Tetragonal TaAg5 from first principles

This crystal was modelled from TaAu5 (P4/mmm) by replacing Au by Ag.

How was it computed?
VASP relaxed the cell in PBEsol, with PBE PAW potentials (Ag, Ta_pv), a 450 eV cutoff, Gaussian smearing of 0.1 eV. A copy was also relaxed with the machine-learned potential SevenNet-l3i5 and r2SCAN (VASP).

Computing times, on virtual CPUs of a shared Intel Xeon server
Method | k-points | One run
PBEsol (VASP) | 12×12×3 | 68 s on 1 CPU
r2SCAN (VASP) | 12×12×3 | 2.5 min on 2 CPUs
SevenNet-l3i5 | n/a | under 1 s on 1 CPU
One run is the wall time to compute the 6-atom cell from scratch, at fixed geometry with those k-points, plus any analysis of its bands, orbitals and charges, which differs between methods.

The density of states is a broadened average over interpolated bands, and can be 20% or more from the value at the Fermi level itself.

Where are the atoms?
The crystal is tetragonal (P4/mmm). Its primitive cell in POSCAR format:
TaAg5
1.0
2.8324 0 0
0 0 -2.8324
0 12.4757 0
Ta Ag
1 5
Direct
0 0 0
0.5 0.5 0.5
0 0 0.3358
0 0 0.6642
0.5 0.5 0.1697
0.5 0.5 0.8303

What does the calculation predict?
Method | Formation energy (eV/atom) | Volume per atom (Å³) | Bulk modulus (GPa) | Density of states at E_F (states/eV per atom)
PBEsol | 0.123 | 16.68 | n/a | 0.56
SevenNet-l3i5 | 0.132 | 17.96 | 114 | n/a
r2SCAN | 0.153 | 17.27 | n/a | 0.55

It has no band gap in PBEsol, and the states at the Fermi level are mainly Ta d, Ag d and Ag p.

What is known of its stability?
At 0 K, SevenNet-l3i5 finds no imaginary vibration in a supercell of 24 atoms. In PBEsol it is unstable against its elements.